Relaxed structures: BaTeO3

In BaTeO3, a fraction x of the Ba atoms was replaced by Sr. Every composition used one cell of 10 atoms with 2 of these sites, and the atoms and the lattice relaxed.

BaTeO3 (P21/m), relaxed in WC (GPAW):
{"group": "P2_1/m", "cell": {"a": 4.543, "b": 5.942, "c": 7.034, "beta": 106.13}, "sites": [["Ba", "2e", 0.3367, 0.25, 0.6872], ["O", "2e", 0.3553, 0.75, 0.8928], ["O", "4f", 0.1769, 0.0128, 0.3253], ["Te", "2e", 0.0716, 0.25, 0.1439]]}

BaSrTe2O6 (Pm), unstable to distortion according to a learned potential, relaxed in PBEsol (VASP) (doubtful):
{"group": "Pm", "cell": {"a": 4.385, "b": 5.878, "c": 6.924, "beta": 106.06}, "sites": [["Ba", "1a", 0.3343, 0, 0.6809], ["O", "1a", 0.6269, 0, 0.1149], ["O", "1b", 0.3773, 0.5, 0.9043], ["O", "2c", 0.1774, 0.2463, 0.3232], ["O", "2c", 0.8225, 0.2659, 0.665], ["Sr", "1b", 0.6632, 0.5, 0.3234], ["Te", "1a", 0.0719, 0, 0.1416], ["Te", "1b", 0.9264, 0.5, 0.8585]]}

BaSrTe2O6 (Pm), unstable to distortion according to a learned potential, relaxed in WC (GPAW):
{"group": "Pm", "cell": {"a": 4.413, "b": 5.865, "c": 6.914, "beta": 106.23}, "sites": [["Ba", "1a", 0.3355, 0, 0.6838], ["O", "1a", 0.6325, 0, 0.1154], ["O", "1b", 0.3716, 0.5, 0.9044], ["O", "2c", 0.1777, 0.2458, 0.3225], ["O", "2c", 0.8229, 0.267, 0.665], ["Sr", "1b", 0.6612, 0.5, 0.3215], ["Te", "1a", 0.0709, 0, 0.1425], ["Te", "1b", 0.9271, 0.5, 0.8573]]}
